Relaxed structures: MgSnN2

Biaxial strain was applied to MgSnN2 in the (11-20) plane. Positive strain is tensile. The atoms and the rest of the lattice relaxed, so that the only stress is the imposed one.

MgSnN2 (P3m1), -1.6% biaxial strain in the (11-20) plane, relaxed in PBE (VASP):
{"group": "Cm", "cell": {"a": 5.884, "b": 3.496, "c": 5.506, "beta": 90.0}, "sites": [["Mg", "2a", 0.0011, 0, 0.4858], ["N", "2a", 0.0028, 0, 0.8725], ["N", "2a", 0.1632, 0.5, 0.3829], ["Sn", "2a", 0.1663, 0.5, 0.0188]]}

MgSnN2 (P3m1), -0.8% biaxial strain in the (11-20) plane, relaxed in PBE (VASP):
{"group": "Cm", "cell": {"a": 5.932, "b": 3.473, "c": 5.551, "beta": 90.0}, "sites": [["Mg", "2a", 0.0006, 0, 0.4861], ["N", "2a", 0.0013, 0, 0.8725], ["N", "2a", 0.165, 0.5, 0.3815], ["Sn", "2a", 0.1665, 0.5, 0.0198]]}

MgSnN2 (P3m1), +0.8% biaxial strain in the (11-20) plane, relaxed in PBE (VASP):
{"group": "Cm", "cell": {"a": 6.028, "b": 3.434, "c": 5.641, "beta": 90.0}, "sites": [["Mg", "2a", 0.0005, 0, 0.5136], ["N", "2a", 0.0011, 0, 0.1271], ["N", "2a", 0.3318, 0, 0.621], ["Sn", "2a", 0.3332, 0, 0.9783]]}

MgSnN2 (P3m1), +1.6% biaxial strain in the (11-20) plane, relaxed in PBE (VASP):
{"group": "Cm", "cell": {"a": 6.076, "b": 3.417, "c": 5.686, "beta": 90.0}, "sites": [["Mg", "2a", 0.0009, 0, 0.5137], ["N", "2a", 0.0022, 0, 0.1266], ["N", "2a", 0.3305, 0, 0.6222], ["Sn", "2a", 0.3331, 0, 0.9774]]}

MgSnN2 (P3m1), +1.6% biaxial strain in the (11-20) plane, other dimensions held, relaxed in PBE (VASP):
{"group": "Cm", "cell": {"a": 6.076, "b": 3.453, "c": 5.686, "beta": 90.0}, "sites": [["Mg", "2a", 0.0006, 0, 0.5142], ["N", "2a", 0.0013, 0, 0.126], ["N", "2a", 0.3316, 0, 0.622], ["Sn", "2a", 0.3332, 0, 0.9777]]}
